NbW2S3Se3 (Cm)

The starting structure is that of WS2 (R3m), with 1/3 of the W replaced by Nb and 1/2 of the S replaced by Se in one ordered arrangement.

PBE+D3(BJ): plane-wave DFT, gave the structure

Computing times, on virtual CPUs of a shared Intel Xeon (Granite Rapids) server
Method | k-points | One run
PBE+D3(BJ) | 10×10×10 | 2.5 min on 6 CPUs
r2SCAN+D3(BJ)-ATM | 10×10×10 | 2.7 min on 4 CPUs
One run is the wall time to compute the 9-atom cell from scratch, at fixed geometry with those k-points, plus any analysis of its bands, orbitals and charges, which differs between methods.

The density of states is a broadened average over interpolated bands, and can be 20% or more from the value at the Fermi level itself. The formation energy's elemental references include the S8 molecule.

Property | PBE+D3(BJ)
Formation energy (eV/atom) | −0.847
Volume per atom (Å³) | 18.85
Density of states at E_F (states/eV per atom) | 0.35

It has no band gap in PBE+D3(BJ), and the states at the Fermi level are mainly W d and Nb d.

The crystal is monoclinic (Cm). Its primitive cell in JSON:
{"lattice_angstrom": [[0.0, -3.277, 0.0], [-6.1435, 1.6385, 0.0083], [-1.0763, 1.6385, -8.4269]], "species": ["S", "S", "S", "Se", "Se", "Se", "Nb", "W", "W"], "fractional": [[0.9958, 0.7489, 0.2428], [0.6671, 0.7531, 0.5811], [0.5552, 0.2425, 0.8678], [0.2366, 0.2839, 0.1894], [0.9084, 0.2805, 0.5362], [0.3149, 0.7155, 0.9143], [0.6657, 0.0005, 0.3309], [0.3343, 0.9986, 0.6699], [0.9968, 0.9948, 0.9988]]}